Relaxed structures: Mg3Cu2In

In Mg3Cu2In, every In atom was replaced by Sn, Tl or Pb. Each began in the structure of Mg3Cu2In, and the atoms and the lattice relaxed within its symmetry.

Mg3Cu2In (P4/mmm), relaxed in LDA (VASP) (doubtful: the k-mesh, or the interpolation on it, may be too coarse):
{"group": "P4/mmm", "cell": {"a": 3.048, "c": 10.876}, "sites": [["Cu", "2h", 0.5, 0.5, 0.1402], ["In", "1d", 0.5, 0.5, 0.5], ["Mg", "1a", 0, 0, 0], ["Mg", "2g", 0, 0, 0.2869]]}

Mg3Cu2In (P4/mmm), relaxed in r2SCAN+SOC (our DFT code) (doubtful: the k-mesh, or the interpolation on it, may be too coarse):
{"group": "P4/mmm", "cell": {"a": 3.096, "c": 11.079}, "sites": [["Cu", "2h", 0.5, 0.5, 0.1396], ["In", "1d", 0.5, 0.5, 0.5], ["Mg", "1a", 0, 0, 0], ["Mg", "2g", 0, 0, 0.2871]]}

Mg3Cu2In (P4/mmm), relaxed in TM (VASP) (doubtful: the k-mesh, or the interpolation on it, may be too coarse):
{"group": "P4/mmm", "cell": {"a": 3.069, "c": 10.959}, "sites": [["Cu", "2h", 0.5, 0.5, 0.141], ["In", "1d", 0.5, 0.5, 0.5], ["Mg", "1a", 0, 0, 0], ["Mg", "2g", 0, 0, 0.2891]]}

Mg3Cu2In (P4/mmm), relaxed in HSE06 (our DFT code):
{"group": "P4/mmm", "cell": {"a": 3.2, "c": 10.622}, "sites": [["Cu", "2h", 0.5, 0.5, 0.1432], ["In", "1d", 0.5, 0.5, 0.5], ["Mg", "1a", 0, 0, 0], ["Mg", "2g", 0, 0, 0.2919]]}

Mg3Cu2Sn (P4/mmm), relaxed in PBEsol (our DFT code):
{"group": "P4/mmm", "cell": {"a": 3.137, "c": 10.851}, "sites": [["Cu", "2h", 0.5, 0.5, 0.1376], ["Mg", "1a", 0, 0, 0], ["Mg", "2g", 0, 0, 0.2843], ["Sn", "1d", 0.5, 0.5, 0.5]]}

Mg3Cu2Sn (P4/mmm), relaxed in r2SCAN+SOC (our DFT code):
{"group": "P4/mmm", "cell": {"a": 3.147, "c": 10.88}, "sites": [["Cu", "2h", 0.5, 0.5, 0.1372], ["Mg", "1a", 0, 0, 0], ["Mg", "2g", 0, 0, 0.2844], ["Sn", "1d", 0.5, 0.5, 0.5]]}

Mg3Cu2Sn (P4/mmm), relaxed in HSE06 (our DFT code):
{"group": "P4/mmm", "cell": {"a": 3.175, "c": 10.992}, "sites": [["Cu", "2h", 0.5, 0.5, 0.1389], ["Mg", "1a", 0, 0, 0], ["Mg", "2g", 0, 0, 0.2856], ["Sn", "1d", 0.5, 0.5, 0.5]]}

Mg3Cu2Tl (P4/mmm), relaxed in PBEsol (our DFT code) (doubtful: the k-mesh, or the interpolation on it, may be too coarse):
{"group": "P4/mmm", "cell": {"a": 3.133, "c": 10.991}, "sites": [["Cu", "2h", 0.5, 0.5, 0.1368], ["Mg", "1a", 0, 0, 0], ["Mg", "2g", 0, 0, 0.2816], ["Tl", "1d", 0.5, 0.5, 0.5]]}

Mg3Cu2Tl (P4/mmm), relaxed in r2SCAN+SOC (our DFT code) (doubtful: the k-mesh, or the interpolation on it, may be too coarse):
{"group": "P4/mmm", "cell": {"a": 3.129, "c": 11.064}, "sites": [["Cu", "2h", 0.5, 0.5, 0.1374], ["Mg", "1a", 0, 0, 0], ["Mg", "2g", 0, 0, 0.2832], ["Tl", "1d", 0.5, 0.5, 0.5]]}

Mg3Cu2Tl (P4/mmm), relaxed in HSE06 (our DFT code):
{"group": "P4/mmm", "cell": {"a": 3.227, "c": 10.674}, "sites": [["Cu", "2h", 0.5, 0.5, 0.1412], ["Mg", "1a", 0, 0, 0], ["Mg", "2g", 0, 0, 0.2883], ["Tl", "1d", 0.5, 0.5, 0.5]]}

Mg3Cu2Pb (P4/mmm), relaxed in PBEsol (our DFT code):
{"group": "P4/mmm", "cell": {"a": 3.197, "c": 10.849}, "sites": [["Cu", "2h", 0.5, 0.5, 0.1338], ["Mg", "1a", 0, 0, 0], ["Mg", "2g", 0, 0, 0.2788], ["Pb", "1d", 0.5, 0.5, 0.5]]}

Mg3Cu2Pb (P4/mmm), relaxed in LDA (VASP):
{"group": "P4/mmm", "cell": {"a": 3.158, "c": 10.78}, "sites": [["Cu", "2h", 0.5, 0.5, 0.1329], ["Mg", "1a", 0, 0, 0], ["Mg", "2g", 0, 0, 0.2764], ["Pb", "1d", 0.5, 0.5, 0.5]]}

Mg3Cu2Pb (P4/mmm), relaxed in r2SCAN+SOC (our DFT code):
{"group": "P4/mmm", "cell": {"a": 3.198, "c": 10.947}, "sites": [["Cu", "2h", 0.5, 0.5, 0.1332], ["Mg", "1a", 0, 0, 0], ["Mg", "2g", 0, 0, 0.2773], ["Pb", "1d", 0.5, 0.5, 0.5]]}

Mg3Cu2Pb (P4/mmm), relaxed in TM (VASP):
{"group": "P4/mmm", "cell": {"a": 3.188, "c": 10.759}, "sites": [["Cu", "2h", 0.5, 0.5, 0.1344], ["Mg", "1a", 0, 0, 0], ["Mg", "2g", 0, 0, 0.2799], ["Pb", "1d", 0.5, 0.5, 0.5]]}

Mg3Cu2Pb (P4/mmm), relaxed in HSE06 (our DFT code):
{"group": "P4/mmm", "cell": {"a": 3.238, "c": 11.012}, "sites": [["Cu", "2h", 0.5, 0.5, 0.1351], ["Mg", "1a", 0, 0, 0], ["Mg", "2g", 0, 0, 0.2783], ["Pb", "1d", 0.5, 0.5, 0.5]]}
